Tetragonal NiMo5Ir2 from first principles

NiMo5Ir2 was derived from TiMo5Ir2 (P-4m2; itself made from Mo3Ir by substitution) by replacing Ti by Ni.

Method
r2SCAN: meta-GGA DFT (VASP), gave the structure
SevenNet-l3i5: machine-learned potential, relaxed for itself

Computing times, on virtual CPUs of a shared Intel Xeon server
Method | k-points | One run
r2SCAN (VASP) | 8×8×8 | not given
r2SCAN (GPAW) | 8×8×8 | 4.6 min on 8 CPUs
MS1 (VASP) | 8×8×8 | not given
SevenNet-l3i5 | n/a | 1.2 s on 1 CPU
One run is the wall time to compute the 8-atom cell from scratch, at fixed geometry with those k-points, plus any analysis of its bands, orbitals and charges, which differs between methods.

The properties listed below are for a state with no moment on Ni. The density of states is a broadened average over interpolated bands, and can be 20% or more from the value at the Fermi level itself.

Structure
data_NiMo5Ir2
_symmetry_space_group_name_H-M 'P-4m2'
_symmetry_Int_Tables_number 115
_cell_length_a 4.906
_cell_length_b 4.906
_cell_length_c 4.928
_cell_angle_alpha 90
_cell_angle_beta 90
_cell_angle_gamma 90
loop_
_atom_site_label
_atom_site_fract_x
_atom_site_fract_y
_atom_site_fract_z
Ni1 0.5 0.5 0
Mo1 0.2534 0 0.2385
Mo2 0.5 0.5 0.5
Ir1 0 0.5 0.2466

Stability
At 0 K, SevenNet-l3i5 finds it unstable, with imaginary vibration at the zone centre (down to 30i cm⁻¹).

Properties
Method | Formation energy (eV/atom) | Volume per atom (Å³) | Density of states at E_F (states/eV per atom)
r2SCAN | −0.058 | 14.83 | 0.98
SevenNet-l3i5 | −0.095 | 15.12 | n/a

It has no band gap in r2SCAN, and the states at the Fermi level are mainly Mo d and Ir d.